Relaxed structures: SbGaF6

In SbGaF6, every F atom was replaced by H, Cl or Br. Each began in the structure of SbGaF6, and the atoms and the lattice relaxed within its symmetry.

SbGaF6 (R-3), relaxed in PBEsol (GPAW):
{"group": "R-3", "cell": {"a": 5.341, "c": 14.298}, "sites": [["F", "18f", 0.026, 0.3874, 0.2448], ["Ga", "3b", 0, 0, 0.5], ["Sb", "3a", 0, 0, 0]]}

SbGaH6 (Fm-3m), unstable to distortion according to a learned potential, relaxed in r2SCAN (VASP):
{"group": "Fm-3m", "cell": {"a": 7.464}, "sites": [["Ga", "4b", 0, 0, 0.5], ["H", "24e", 0, 0, 0.2616], ["Sb", "4a", 0, 0, 0]]}

SbGaH6 (Fm-3m), unstable to distortion according to a learned potential, relaxed in PBEsol (GPAW):
{"group": "Fm-3m", "cell": {"a": 7.511}, "sites": [["Ga", "4b", 0, 0, 0.5], ["H", "24e", 0, 0, 0.2576], ["Sb", "4a", 0, 0, 0]]}

SbGaCl6 (R-3), unstable to distortion according to a learned potential, relaxed in PBEsol (GPAW):
{"group": "R-3", "cell": {"a": 6.24, "c": 17.097}, "sites": [["Cl", "18f", 0.0124, 0.6918, 0.421], ["Ga", "3b", 0, 0, 0.5], ["Sb", "3a", 0, 0, 0]]}

SbGaBr6 (R-3), unstable to distortion according to a learned potential, relaxed in PBEsol (GPAW):
{"group": "R-3", "cell": {"a": 6.62, "c": 18.096}, "sites": [["Br", "18f", 0.0074, 0.3561, 0.0871], ["Ga", "3b", 0, 0, 0.5], ["Sb", "3a", 0, 0, 0]]}
